OsMnSn4 (I422)

OsMnSn4 was built from FeCoSn4 (I422) by replacing Fe by Os, then replacing Co by Mn.

Method
VASP relaxed the cell in PBEsol, with PBE PAW potentials (Mn_pv, Sn_d, Os), a 500 eV cutoff, Gaussian smearing of 0.1 eV. That geometry also served for r2SCAN (VASP). A copy was also relaxed with the machine-learned potential SevenNet-0.

Computing times, on virtual CPUs of a shared Intel Xeon server
Method | k-points | One run
PBEsol (VASP) | 8×8×8 | not given
r2SCAN (VASP) | 8×8×8 | not given
MS-PBEl (VASP) | 8×8×8 | not given
SevenNet-0 | n/a | under 1 s on 1 CPU
PBEsol+DMFT (w2dynamics) | 8×8×8 | 5.5 min on 8 CPUs
One run is the wall time to compute the 6-atom cell from scratch, at fixed geometry with those k-points, plus any analysis of its bands, orbitals and charges, which differs between methods. DMFT's k-points and times are for primitive cells, which can have fewer atoms, and one run covers its bands and all the iterations of its loop.

The formation energy's elemental references include antiferromagnetic fcc Mn. The density of states is a broadened average over interpolated bands, and can be 20% or more from the value at the Fermi level itself. Bulk OsMnSn4 (OsMnSn4) was computed with parallel spins. At its relaxed geometry under PBEsol, one antiparallel start ends about 60 meV per magnetic atom higher, and no other order was tried.

Properties
Property | PBEsol | SevenNet-0 | r2SCAN
Formation energy (eV/atom) | −0.031 | −0.002 | n/a
Spin moment per atom (μB) | 0.45 | n/a | 0.50
Volume per atom (Å³) | 19.23 | 20.41 | n/a
Bulk modulus (GPa) | n/a | 74 | n/a
Density of states within 0.4 eV of E_F (states/eV per atom) | 0.51 | n/a | 0.42

It has no band gap in PBEsol, and the states at the Fermi level are mainly Mn d and Os d. r2SCAN-L in the program VASP has no result, as it failed a test of convergence. Dynamical mean-field theory (PBEsol+DMFT in w2dynamics; U = 6 eV and J = 0.76 eV on Mn d) describes the paramagnet at 600 K. Such results depend on U and J. The paramagnet is a bad metal, in which d electrons of Mn scatter too strongly to form quasiparticles, so it has no mass enhancement. It has unscreened d moments of up to 2.8 μB.

Stability
At 0 K, SevenNet-0 finds it unstable, with imaginary vibration at the zone centre (down to 41i cm⁻¹).

Structure
The crystal is tetragonal (I422). Its primitive cell in fractional coordinates:
a, b, c = 5.353, 5.353, 5.353 Å; α, β, γ = 104.73°, 104.73°, 119.43°
Os 0 0 0
Mn 0.5 0.5 0
Sn 0.0902 0.5902 0.1804
Sn 0.5902 0.4098 0.5
Sn 0.4098 0.9098 0.8196
Sn 0.9098 0.0902 0.5